Relaxed structures: GeSiO4

In GeSiO4, every Ge atom was replaced by Sn or Hf. Each began in the structure of GeSiO4, and the atoms and the lattice relaxed within its symmetry.

HfSiO4 (P21/c), relaxed in PBEsol (VASP):
{"group": "P2_1/c", "cell": {"a": 5.304, "b": 4.544, "c": 5.278, "beta": 110.75}, "sites": [["Hf", "2a", 0, 0, 0], ["O", "4e", 0.1816, 0.6593, 0.8848], ["O", "4e", 0.3709, 0.2187, 0.1822], ["Si", "2d", 0.5, 0, 0.5]]}

HfSiO4 (P21/c), held on the lattice of GeSiO4, relaxed in PBEsol (VASP):
{"group": "P2_1/c", "cell": {"a": 5.119, "b": 4.318, "c": 5.118, "beta": 113.95}, "sites": [["Hf", "2a", 0, 0, 0], ["O", "4e", 0.1659, 0.6336, 0.9], ["O", "4e", 0.3923, 0.1914, 0.1655], ["Si", "2d", 0.5, 0, 0.5]]}
